Relaxed structures: Ge8CoSi23

A second Co atom was put on Si sites at different distances from the first, in Co-doped GeSi3. All runs used one cell of 32 atoms, in which the atoms and the lattice relaxed.

Ge8CoSi23 (I-42m), spin-polarized, relaxed in PBEsol:
{"group": "I-42m", "cell": {"a": 10.957, "c": 10.855}, "sites": [["Co", "2a", 0, 0, 0], ["Ge", "16j", 0.0006, 0.2475, 0.2456], ["Si", "2b", 0, 0, 0.5], ["Si", "4c", 0, 0.5, 0], ["Si", "8i", 0.1201, 0.1201, 0.1098], ["Si", "8i", 0.1241, 0.1241, 0.6248], ["Si", "8i", 0.2486, 0.2486, 0.4999], ["Si", "16j", 0.1246, 0.3734, 0.3768]]}

Ge4CoSi11 (Cm), close pair, spin-polarized, relaxed in PBEsol:
{"group": "Cm", "cell": {"a": 10.765, "b": 15.563, "c": 9.34, "beta": 124.71}, "sites": [["Co", "2a", 0.0083, 0, 0.0201], ["Co", "2a", 0.2358, 0, 0.2308], ["Ge", "4b", 0.1208, 0.1212, 0.75], ["Ge", "4b", 0.1313, 0.376, 0.7553], ["Ge", "4b", 0.3629, 0.122, 0.2518], ["Ge", "4b", 0.3787, 0.3767, 0.2465], ["Si", "2a", 0.2502, 0.5, 0.2507], ["Si", "2a", 0.2513, 0.5, 0.5044], ["Si", "2a", 0.2529, 0, 0.4793], ["Si", "2a", 0.493, 0.5, 0.774], ["Si", "2a", 0.4963, 0, 0.7459], ["Si", "2a", 0.4985, 0, 0.0004], ["Si", "4b", 0.1225, 0.3759, 0.4958], ["Si", "4b", 0.131, 0.122, 0.4993], ["Si", "4b", 0.2479, 0.2532, 0.2483], ["Si", "4b", 0.2481, 0.2504, 0.5], ["Si", "4b", 0.3738, 0.1231, 0.0017], ["Si", "4b", 0.3916, 0.3783, 0.9977], ["Si", "4b", 0.4986, 0.2467, 0.0008], ["Si", "4b", 0.4997, 0.2496, 0.7501]]}

Ge4CoSi11 (Cm), middle pair, relaxed in PBEsol:
{"group": "Cm", "cell": {"a": 10.778, "b": 15.263, "c": 9.474, "beta": 124.66}, "sites": [["Co", "2a", 0.2329, 0.5, 0.4957], ["Co", "2a", 0.4897, 0.5, 0.0062], ["Ge", "4b", 0.1173, 0.1234, 0.7496], ["Ge", "4b", 0.1341, 0.3771, 0.7498], ["Ge", "4b", 0.3718, 0.1223, 0.2459], ["Ge", "4b", 0.3755, 0.3777, 0.254], ["Si", "2a", 0.0124, 0.5, 0.2472], ["Si", "2a", 0.0148, 0, 0.2532], ["Si", "2a", 0.2504, 0, 0.7499], ["Si", "2a", 0.2561, 0, 0.5072], ["Si", "2a", 0.2806, 0.5, 0.7514], ["Si", "2a", 0.4988, 0, 0.9927], ["Si", "4b", 0.0004, 0.2478, 0.0003], ["Si", "4b", 0.0016, 0.2499, 0.25], ["Si", "4b", 0.1114, 0.1129, 0.9994], ["Si", "4b", 0.1269, 0.3743, 0.9983], ["Si", "4b", 0.2501, 0.2523, 0.4995], ["Si", "4b", 0.2536, 0.2474, 0.7498], ["Si", "4b", 0.3612, 0.3875, 0.5004], ["Si", "4b", 0.3784, 0.1257, 0.5014]]}

Ge4CoSi11 (Cm), far pair, relaxed in PBEsol:
{"group": "Cm", "cell": {"a": 10.815, "b": 15.251, "c": 9.415, "beta": 124.31}, "sites": [["Co", "2a", 0.0285, 0, 0.008], ["Co", "2a", 0.4891, 0, 0.7461], ["Ge", "4b", 0.1209, 0.1246, 0.7528], ["Ge", "4b", 0.1284, 0.3855, 0.7592], ["Ge", "4b", 0.373, 0.1241, 0.2498], ["Ge", "4b", 0.3775, 0.3767, 0.2433], ["Si", "2a", 0.0029, 0.5, 0.9886], ["Si", "2a", 0.2432, 0.5, 0.4894], ["Si", "2a", 0.2438, 0, 0.2615], ["Si", "2a", 0.2452, 0.5, 0.2431], ["Si", "2a", 0.2578, 0, 0.5158], ["Si", "2a", 0.4782, 0.5, 0.7485], ["Si", "4b", 0.124, 0.3758, 0.5007], ["Si", "4b", 0.1249, 0.1251, 0.5011], ["Si", "4b", 0.2442, 0.2516, 0.2452], ["Si", "4b", 0.2517, 0.2499, 0.5019], ["Si", "4b", 0.3745, 0.125, 0.9965], ["Si", "4b", 0.3923, 0.3921, 0.9983], ["Si", "4b", 0.4965, 0.2538, 0.9988], ["Si", "4b", 0.4978, 0.2451, 0.752]]}
